Relaxed structures: Na3SeH

In Na3SeH, every Na atom was replaced by Li or Ag. Each began in the structure of Na3SeH, and the atoms and the lattice relaxed within its symmetry.

Na3SeH (Pm-3m), relaxed in r2SCAN (VASP):
{"group": "Pm-3m", "cell": {"a": 4.498}, "sites": [["H", "1b", 0.5, 0.5, 0.5], ["Na", "3c", 0, 0.5, 0.5], ["Se", "1a", 0, 0, 0]]}

Na3SeH (Pm-3m), relaxed in MS2 (GPAW):
{"group": "Pm-3m", "cell": {"a": 4.487}, "sites": [["H", "1b", 0.5, 0.5, 0.5], ["Na", "3c", 0, 0.5, 0.5], ["Se", "1a", 0, 0, 0]]}

Na3SeH (Pm-3m), relaxed in LDA (SIESTA):
{"group": "Pm-3m", "cell": {"a": 4.421}, "sites": [["H", "1b", 0.5, 0.5, 0.5], ["Na", "3c", 0, 0.5, 0.5], ["Se", "1a", 0, 0, 0]]}

Li3SeH (Pm-3m), relaxed in PBEsol (Quantum ESPRESSO):
{"group": "Pm-3m", "cell": {"a": 3.905}, "sites": [["H", "1b", 0.5, 0.5, 0.5], ["Li", "3c", 0, 0.5, 0.5], ["Se", "1a", 0, 0, 0]]}

Li3SeH (Pm-3m), relaxed in MS2 (GPAW):
{"group": "Pm-3m", "cell": {"a": 3.919}, "sites": [["H", "1b", 0.5, 0.5, 0.5], ["Li", "3c", 0, 0.5, 0.5], ["Se", "1a", 0, 0, 0]]}

Li3SeH (Pm-3m), relaxed in LDA (SIESTA):
{"group": "Pm-3m", "cell": {"a": 3.875}, "sites": [["H", "1b", 0.5, 0.5, 0.5], ["Li", "3c", 0, 0.5, 0.5], ["Se", "1a", 0, 0, 0]]}

Ag3SeH (Pm-3m), unstable to distortion according to a learned potential, relaxed in PBEsol (Quantum ESPRESSO):
{"group": "Pm-3m", "cell": {"a": 4.211}, "sites": [["Ag", "3c", 0, 0.5, 0.5], ["H", "1b", 0.5, 0.5, 0.5], ["Se", "1a", 0, 0, 0]]}

Ag3SeH (Pm-3m), unstable to distortion according to a learned potential, relaxed in MS2 (GPAW):
{"group": "Pm-3m", "cell": {"a": 4.23}, "sites": [["Ag", "3c", 0, 0.5, 0.5], ["H", "1b", 0.5, 0.5, 0.5], ["Se", "1a", 0, 0, 0]]}

Ag3SeH (Pm-3m), unstable to distortion according to a learned potential, relaxed in LDA (SIESTA):
{"group": "Pm-3m", "cell": {"a": 4.178}, "sites": [["Ag", "3c", 0, 0.5, 0.5], ["H", "1b", 0.5, 0.5, 0.5], ["Se", "1a", 0, 0, 0]]}

Ag3SeH (Pm-3m), held on the lattice of Na3SeH, relaxed in r2SCAN (VASP):
{"group": "Pm-3m", "cell": {"a": 4.499}, "sites": [["Ag", "3c", 0, 0.5, 0.5], ["H", "1b", 0.5, 0.5, 0.5], ["Se", "1a", 0, 0, 0]]}

Ag3SeH (Pm-3m), held on the lattice of Na3SeH, relaxed in PBEsol (Quantum ESPRESSO):
{"group": "Pm-3m", "cell": {"a": 4.499}, "sites": [["Ag", "3c", 0, 0.5, 0.5], ["H", "1b", 0.5, 0.5, 0.5], ["Se", "1a", 0, 0, 0]]}

Ag3SeH (Pm-3m), held on the lattice of Na3SeH, relaxed in MS2 (GPAW):
{"group": "Pm-3m", "cell": {"a": 4.487}, "sites": [["Ag", "3c", 0, 0.5, 0.5], ["H", "1b", 0.5, 0.5, 0.5], ["Se", "1a", 0, 0, 0]]}

Ag3SeH (Pm-3m), held on the lattice of Na3SeH, relaxed in LDA (SIESTA):
{"group": "Pm-3m", "cell": {"a": 4.421}, "sites": [["Ag", "3c", 0, 0.5, 0.5], ["H", "1b", 0.5, 0.5, 0.5], ["Se", "1a", 0, 0, 0]]}
